Relaxed structures: Zn3SSeTe

In Zn3SSeTe, every Zn atom was replaced by Mg or Cd. Each began in the structure of Zn3SSeTe, and the atoms and the lattice relaxed within its symmetry.

Zn3SSeTe (Imm2), relaxed in BLYP+D3(BJ) (SIESTA):
{"group": "Imm2", "cell": {"a": 4.081, "b": 4.084, "c": 17.111}, "sites": [["S", "2b", 0, 0.5, 0.7549], ["Se", "2b", 0, 0.5, 0.4088], ["Te", "2b", 0, 0.5, 0.0863], ["Zn", "2a", 0, 0, 0.3272], ["Zn", "2a", 0, 0, 0.6819], ["Zn", "2a", 0, 0, 0.9909]]}

Mg3SSeTe (Imm2), relaxed in PBEsol (VASP):
{"group": "Imm2", "cell": {"a": 4.273, "b": 4.277, "c": 17.74}, "sites": [["Mg", "2a", 0, 0, 0.3269], ["Mg", "2a", 0, 0, 0.6837], ["Mg", "2a", 0, 0, 0.9895], ["S", "2b", 0, 0.5, 0.7557], ["Se", "2b", 0, 0.5, 0.4076], ["Te", "2b", 0, 0.5, 0.0866]]}

Mg3SSeTe (Imm2), relaxed in BLYP+D3(BJ) (SIESTA):
{"group": "Imm2", "cell": {"a": 4.271, "b": 4.276, "c": 17.414}, "sites": [["Mg", "2a", 0, 0, 0.3269], ["Mg", "2a", 0, 0, 0.6837], ["Mg", "2a", 0, 0, 0.9896], ["S", "2b", 0, 0.5, 0.7557], ["Se", "2b", 0, 0.5, 0.4075], ["Te", "2b", 0, 0.5, 0.0867]]}

Cd3SSeTe (Imm2), relaxed in PBEsol (VASP):
{"group": "Imm2", "cell": {"a": 4.355, "b": 4.356, "c": 18.28}, "sites": [["Cd", "2a", 0, 0, 0.3278], ["Cd", "2a", 0, 0, 0.6804], ["Cd", "2a", 0, 0, 0.9918], ["S", "2b", 0, 0.5, 0.7544], ["Se", "2b", 0, 0.5, 0.4096], ["Te", "2b", 0, 0.5, 0.086]]}

Cd3SSeTe (Imm2), relaxed in BLYP+D3(BJ) (SIESTA):
{"group": "Imm2", "cell": {"a": 4.392, "b": 4.394, "c": 18.33}, "sites": [["Cd", "2b", 0, 0.5, 0.3279], ["Cd", "2b", 0, 0.5, 0.6806], ["Cd", "2b", 0, 0.5, 0.9915], ["S", "2a", 0, 0, 0.7546], ["Se", "2a", 0, 0, 0.4094], ["Te", "2a", 0, 0, 0.086]]}
